Relaxed structures: PtPd2

One point defect at a time was put into PtPd2: Pd vacancy (next to 9 Pd and 3 Pt); Pd vacancy (next to 6 Pd and 6 Pt); Pt vacancy. The perfect cell has 24 atoms. Its lattice was held, and the atoms relaxed.

PtPd2 (P-3m1), relaxed in r2SCAN (our DFT code):
{"group": "P-3m1", "cell": {"a": 2.767, "c": 13.583}, "sites": [["Pd", "1a", 0, 0, 0], ["Pd", "1b", 0, 0, 0.5], ["Pd", "2d", "1/3", "2/3", 0.6652], ["Pt", "2d", "1/3", "2/3", 0.1672]]}

PtPd2 (P-3m1), relaxed in PBE+D3(BJ)-ATM (our DFT code):
{"group": "P-3m1", "cell": {"a": 2.765, "c": 13.553}, "sites": [["Pd", "1a", 0, 0, 0], ["Pd", "1b", 0, 0, 0.5], ["Pd", "2d", "1/3", "2/3", 0.6653], ["Pt", "2d", "1/3", "2/3", 0.1672]]}

A neutral Pd vacancy (next to 9 Pd and 3 Pt) in PtPd2 (P-3m1), 24-atom cell, relaxed in r2SCAN (our DFT code):
{"group": "P3m1", "cell": {"a": 5.534, "c": 13.583}, "sites": [["Pd", "1b", "1/3", "2/3", 0.4982], ["Pd", "1b", "1/3", "2/3", 0.9995], ["Pd", "1c", "2/3", "1/3", 0.6649], ["Pd", "3d", 0.0002, 0.5001, 0.3345], ["Pd", "3d", 0.1663, 0.3326, 0.6629], ["Pd", "3d", 0.3305, 0.1653, 0.4953], ["Pd", "3d", 0.3327, 0.1663, 0.0028], ["Pt", "1a", 0, 0, 0.833], ["Pt", "1c", "2/3", "1/3", 0.1698], ["Pt", "3d", 0.1651, 0.3302, 0.1717], ["Pt", "3d", 0.5001, 0.0002, 0.8328]]}

A neutral Pd vacancy (next to 9 Pd and 3 Pt) in PtPd2 (P-3m1), 24-atom cell, relaxed in PBE (VASP):
{"group": "P3m1", "cell": {"a": 5.58, "c": 13.681}, "sites": [["Pd", "1b", "1/3", "2/3", 0.4981], ["Pd", "1b", "1/3", "2/3", 0.9996], ["Pd", "1c", "2/3", "1/3", 0.6652], ["Pd", "3d", 0.0002, 0.5001, 0.3341], ["Pd", "3d", 0.1663, 0.3327, 0.6634], ["Pd", "3d", 0.3308, 0.1654, 0.4957], ["Pd", "3d", 0.3328, 0.1664, 0.0025], ["Pt", "1a", 0, 0, 0.8332], ["Pt", "1c", "2/3", "1/3", 0.1696], ["Pt", "3d", 0.1651, 0.3302, 0.1712], ["Pt", "3d", 0.5001, 0.0002, 0.833]]}

A neutral Pd vacancy (next to 9 Pd and 3 Pt) in PtPd2 (P-3m1), 24-atom cell, relaxed in PBE+D3(BJ)-ATM (our DFT code):
{"group": "P3m1", "cell": {"a": 5.53, "c": 13.553}, "sites": [["Pd", "1b", "1/3", "2/3", 0], ["Pd", "1b", "1/3", "2/3", 0.4984], ["Pd", "1c", "2/3", "1/3", 0.6646], ["Pd", "3d", 0.0002, 0.5001, 0.3345], ["Pd", "3d", 0.1663, 0.3326, 0.6632], ["Pd", "3d", 0.3298, 0.1649, 0.4953], ["Pd", "3d", 0.3327, 0.1664, 0.0025], ["Pt", "1a", 0, 0, 0.833], ["Pt", "1c", "2/3", "1/3", 0.1694], ["Pt", "3d", 0.1648, 0.3297, 0.1717], ["Pt", "3d", 0.5001, 0.0002, 0.8328]]}

A neutral Pd vacancy (next to 6 Pd and 6 Pt) in PtPd2 (P-3m1), 24-atom cell, relaxed in r2SCAN (our DFT code):
{"group": "P-3m1", "cell": {"a": 5.534, "c": 13.583}, "sites": [["Pd", "1b", 0, 0, 0.5], ["Pd", "2d", "1/3", "2/3", 0.6651], ["Pd", "3e", 0, 0.5, 0], ["Pd", "3f", 0, 0.5, 0.5], ["Pd", "6i", 0.1663, 0.3326, 0.3319], ["Pt", "2d", "1/3", "2/3", 0.1647], ["Pt", "6i", 0.1651, 0.3302, 0.8377]]}

A neutral Pd vacancy (next to 6 Pd and 6 Pt) in PtPd2 (P-3m1), 24-atom cell, relaxed in PBE (VASP):
{"group": "P-3m1", "cell": {"a": 5.58, "c": 13.681}, "sites": [["Pd", "1b", 0, 0, 0.5], ["Pd", "2d", "1/3", "2/3", 0.6655], ["Pd", "3e", 0, 0.5, 0], ["Pd", "3f", 0, 0.5, 0.5], ["Pd", "6i", 0.1664, 0.3327, 0.3318], ["Pt", "2d", "1/3", "2/3", 0.1645], ["Pt", "6i", 0.1651, 0.3302, 0.8375]]}

A neutral Pd vacancy (next to 6 Pd and 6 Pt) in PtPd2 (P-3m1), 24-atom cell, relaxed in PBE+D3(BJ)-ATM (our DFT code):
{"group": "P-3m1", "cell": {"a": 5.53, "c": 13.553}, "sites": [["Pd", "1b", 0, 0, 0.5], ["Pd", "2d", "1/3", "2/3", 0.6655], ["Pd", "3e", 0, 0.5, 0], ["Pd", "3f", 0, 0.5, 0.5], ["Pd", "6i", 0.1663, 0.3327, 0.3322], ["Pt", "2d", "1/3", "2/3", 0.165], ["Pt", "6i", 0.1648, 0.3296, 0.8376]]}

A neutral Pt vacancy in PtPd2 (P-3m1), 24-atom cell, relaxed in r2SCAN (our DFT code):
{"group": "P3m1", "cell": {"a": 5.534, "c": 13.583}, "sites": [["Pd", "1a", 0, 0, 0.6654], ["Pd", "1b", "1/3", "2/3", 0.3306], ["Pd", "1c", "2/3", "1/3", 0.0042], ["Pd", "1c", "2/3", "1/3", 0.4992], ["Pd", "3d", 0.165, 0.3301, 0.0062], ["Pd", "3d", 0.1665, 0.3329, 0.4964], ["Pd", "3d", 0.33, 0.165, 0.3284], ["Pd", "3d", 0.5001, 0.0002, 0.6653], ["Pt", "1b", "1/3", "2/3", 0.8333], ["Pt", "3d", 0.0001, 0.5, 0.1671], ["Pt", "3d", 0.3329, 0.1665, 0.8366]]}

A neutral Pt vacancy in PtPd2 (P-3m1), 24-atom cell, relaxed in PBE (VASP):
{"group": "P3m1", "cell": {"a": 5.58, "c": 13.681}, "sites": [["Pd", "1a", 0, 0, 0.6658], ["Pd", "1b", "1/3", "2/3", 0.3303], ["Pd", "1c", "2/3", "1/3", 0.0041], ["Pd", "1c", "2/3", "1/3", 0.4993], ["Pd", "3d", 0.1652, 0.3304, 0.0057], ["Pd", "3d", 0.1665, 0.333, 0.4967], ["Pd", "3d", 0.3303, 0.1651, 0.3285], ["Pd", "3d", 0.5001, 0.0002, 0.6657], ["Pt", "1b", "1/3", "2/3", 0.8333], ["Pt", "3d", 0.0001, 0.5001, 0.1669], ["Pt", "3d", 0.333, 0.1665, 0.8365]]}

A neutral Pt vacancy in PtPd2 (P-3m1), 24-atom cell, relaxed in PBE+D3(BJ)-ATM (our DFT code):
{"group": "P3m1", "cell": {"a": 5.53, "c": 13.553}, "sites": [["Pd", "1a", 0, 0, 0.6655], ["Pd", "1b", "1/3", "2/3", 0.3311], ["Pd", "1c", "2/3", "1/3", 0.0037], ["Pd", "1c", "2/3", "1/3", 0.4989], ["Pd", "3d", 0.1648, 0.3296, 0.0059], ["Pd", "3d", 0.1664, 0.3329, 0.4969], ["Pd", "3d", 0.3294, 0.1647, 0.3286], ["Pd", "3d", 0.5001, 0.0002, 0.6654], ["Pt", "1b", "1/3", "2/3", 0.8335], ["Pt", "3d", 0.0001, 0.5, 0.1671], ["Pt", "3d", 0.3329, 0.1665, 0.8362]]}
